Relaxed structures: CdHgSeTe

The amount of Br in CdHgSeTe was varied, by putting it in place of one Te atom in cells of 32 and 16 atoms. In each cell the atoms and the lattice relaxed.

Br substituting for Te in CdHgSeTe (Pmm2), 12.5% Br, relaxed in r2SCAN (VASP):
{"group": "Fmm2", "cell": {"a": 18.006, "b": 18.112, "c": 12.803}, "sites": [["Br", "4a", 0, 0, 0.9889], ["Cd", "8c", 0, 0.1231, 0.8604], ["Cd", "8c", 0, 0.1269, 0.3699], ["Cd", "16e", 0.2492, 0.1274, 0.8656], ["Hg", "8d", 0.128, 0, 0.6257], ["Hg", "8d", 0.1407, 0, 0.1559], ["Hg", "16e", 0.1241, 0.2467, 0.632], ["Se", "16e", 0.1242, 0.1281, 0.2532], ["Se", "16e", 0.1251, 0.1226, 0.7499], ["Te", "4a", 0, 0, 0.4981], ["Te", "8b", 0.25, 0.25, 0.0007], ["Te", "8c", 0, 0.2453, 0.9978], ["Te", "8d", 0.2457, 0, 0.9948]]}

Br substituting for Te in CdHgSeTe (Pmm2), 12.5% Br, relaxed in PBEsol (Quantum ESPRESSO):
{"group": "Fmm2", "cell": {"a": 17.821, "b": 17.961, "c": 12.695}, "sites": [["Br", "4a", 0, 0, 0.9913], ["Cd", "8c", 0, 0.1231, 0.8616], ["Cd", "8c", 0, 0.1267, 0.3697], ["Cd", "16e", 0.2495, 0.1273, 0.8653], ["Hg", "8d", 0.1277, 0, 0.6276], ["Hg", "8d", 0.1387, 0, 0.1529], ["Hg", "16e", 0.1242, 0.2473, 0.6333], ["Se", "16e", 0.124, 0.1278, 0.2523], ["Se", "16e", 0.1251, 0.1227, 0.7498], ["Te", "4a", 0, 0, 0.4979], ["Te", "8b", 0.25, 0.25, 0.0002], ["Te", "8c", 0, 0.2458, 0.9977], ["Te", "8d", 0.2463, 0, 0.9941]]}

Br substituting for Te in CdHgSeTe (Pmm2), 25% Br, relaxed in r2SCAN (VASP):
16
Lattice="-4.5876 4.4639 6.4231 -4.5876 -4.4639 -6.4231 -4.5876 -4.4639 6.4231" pbc="T T T"
Te -4.588 -2.232 -1.672
Hg -4.588 0.019 0.031
Hg -9.175 -4.178 0.405
Hg -9.175 -0.286 0.405
Se -6.799 -4.481 1.61
Se -6.799 0.017 1.61
Se -2.377 0.017 1.61
Cd -6.889 -6.696 3.121
Cd -6.845 -2.232 3.056
Cd -2.33 -2.232 3.056
Te -9.175 -2.232 4.691
Br -4.588 -2.232 4.669
Te -4.588 2.232 4.762
Hg -9.175 -0.019 6.454
Se -6.964 -0.017 8.033
Cd -6.873 -2.232 9.544

Br substituting for Te in CdHgSeTe (Pmm2), 25% Br, relaxed in PBEsol (Quantum ESPRESSO):
16
Lattice="-4.5253 4.4318 6.3756 -4.5253 -4.4318 -6.3756 -4.5253 -4.4318 6.3756" pbc="T T T"
Te -4.525 -2.216 -1.644
Hg -4.525 0.015 0.053
Hg -9.051 -4.207 0.34
Hg -9.051 -0.224 0.34
Se -6.719 -4.448 1.6
Se -6.719 0.017 1.6
Se -2.332 0.017 1.6
Cd -6.759 -2.216 3.039
Cd -2.292 -2.216 3.039
Cd -6.8 -6.648 3.092
Te -9.051 -2.216 4.683
Br -4.525 -2.216 4.667
Te -4.525 2.216 4.727
Hg -9.051 -0.015 6.429
Se -6.857 -0.017 7.975
Cd -6.776 -2.216 9.467
